Relaxed structures: PdIn

A uniaxial stress strained PdIn along [001]. Positive strain is tensile. The atoms and the rest of the lattice relaxed, so that the only stress is the imposed one.

PdIn (Pm-3m), -0.5% uniaxial strain along [001], relaxed in PBEsol (VASP):
{"group": "P4/mmm", "cell": {"a": 3.256, "c": 3.233}, "sites": [["In", "1a", 0, 0, 0], ["Pd", "1d", 0.5, 0.5, 0.5]]}

PdIn (Pm-3m), -1% uniaxial strain along [001], relaxed in PBEsol (VASP):
{"group": "P4/mmm", "cell": {"a": 3.263, "c": 3.216}, "sites": [["In", "1a", 0, 0, 0], ["Pd", "1d", 0.5, 0.5, 0.5]]}

PdIn (Pm-3m), -1.5% uniaxial strain along [001], relaxed in PBEsol (VASP):
{"group": "P4/mmm", "cell": {"a": 3.271, "c": 3.2}, "sites": [["In", "1a", 0, 0, 0], ["Pd", "1d", 0.5, 0.5, 0.5]]}

PdIn (Pm-3m), -1.5% uniaxial strain along [001], other dimensions held, relaxed in PBEsol (VASP):
{"group": "P4/mmm", "cell": {"a": 3.249, "c": 3.2}, "sites": [["In", "1a", 0, 0, 0], ["Pd", "1d", 0.5, 0.5, 0.5]]}
